Relaxed structures: HfSnPtSe6

In HfSnPtSe6, every Se atom was replaced by S or Te. Each began in the structure of HfSnPtSe6, and the atoms and the lattice relaxed within its symmetry.

HfSnPtS6 (P3m1), held on the lattice of HfSnPtSe6, relaxed in r2SCAN+D3(BJ) (VASP):
{"group": "P3m1", "cell": {"a": 3.757, "c": 17.86}, "sites": [["Hf", "1a", 0, 0, 0.9847], ["Pt", "1a", 0, 0, 0.6659], ["S", "1b", "1/3", "2/3", 0.0618], ["S", "1b", "1/3", "2/3", 0.4297], ["S", "1b", "1/3", "2/3", 0.729], ["S", "1c", "2/3", "1/3", 0.2689], ["S", "1c", "2/3", "1/3", 0.603], ["S", "1c", "2/3", "1/3", 0.9076], ["Sn", "1a", 0, 0, 0.3493]]}

HfSnPtS6 (P3m1), held on the lattice of HfSnPtSe6, relaxed in rev-vdW-DF2 (VASP):
{"group": "P3m1", "cell": {"a": 3.784, "c": 17.491}, "sites": [["Hf", "1a", 0, 0, 0.9844], ["Pt", "1a", 0, 0, 0.6644], ["S", "1b", "1/3", "2/3", 0.0633], ["S", "1b", "1/3", "2/3", 0.4347], ["S", "1b", "1/3", "2/3", 0.7288], ["S", "1c", "2/3", "1/3", 0.2678], ["S", "1c", "2/3", "1/3", 0.6001], ["S", "1c", "2/3", "1/3", 0.9054], ["Sn", "1a", 0, 0, 0.3512]]}
